Computed properties of BaCaSi4 (I-4m2)

This crystal was derived from SrCaSi4 (I-4m2) by replacing Sr by Ba.

r2SCAN: meta-GGA DFT, gave the structure
PBEsol: plane-wave DFT, relaxed for itself

Computing times, on virtual CPUs of a shared AMD EPYC server
Method | k-points | One run
r2SCAN | 8×8×8 | 62 s on 1 CPU
PBEsol | 8×8×8 | 38 s on 1 CPU
r2SCAN+SOC | 8×8×8 | 2.1 min on 1 CPU
HSE06 | 7×7×7 | 74 s on 4 CPUs
One run is the wall time to compute the 6-atom cell from scratch, at fixed geometry with those k-points, plus any analysis of its bands, orbitals and charges, which differs between methods.

The plasma energy is the unscreened one, from the bands' slopes on the Fermi surface, which was sampled on a fine grid of its own, and not on the k-mesh. It is not the plasmon's energy, which is shifted by transitions between bands. Among metals that have been measured, Drude fits to optical data mostly come within 10% of such values for simple and noble metals. They are up to about 40% lower for transition metals and their compounds, and lower still for strongly correlated ones. The mean over directions is a root mean square. The resistivity is only the part that phonons cause in a perfect, ordered crystal, by the Boltzmann equation with harmonic phonons and no thermal expansion. In tests, half of 74 compounds measured 1.1 to 2 times r2SCAN's value, or 1.2 to 2.1 times PBEsol's, in part from their defects. A quarter measured more, carbides often several times as much, and a few about a third less than was computed. The mean over directions is the inverse of the mean conductivity, and is near a polycrystal's value.

Tetragonal, I-4m2 (No. 119), with a = 4.477 Å, c = 13.828 Å
Si 4e (0, 0, 0.4131), 4f (0, 1/2, 0.1679)
Ca 2d (1/2, 0, 1/4)
Ba 2a (0, 0, 0)

At 0 K, r2SCAN finds no imaginary vibration in a supercell of 162 atoms.

Formation energy (eV/atom): r2SCAN gives −0.368, PBEsol gives −0.402
Volume per atom (Å³): r2SCAN gives 23.10, PBEsol gives 22.25
Resistivity from phonons at 300 K (mean over directions), in μΩ cm: r2SCAN gives 39.1, PBEsol gives 36.1
Drude plasma energy (mean over directions), in eV: r2SCAN gives 3.44, PBEsol gives 3.38

It has no band gap in r2SCAN. It has none in HSE06 either.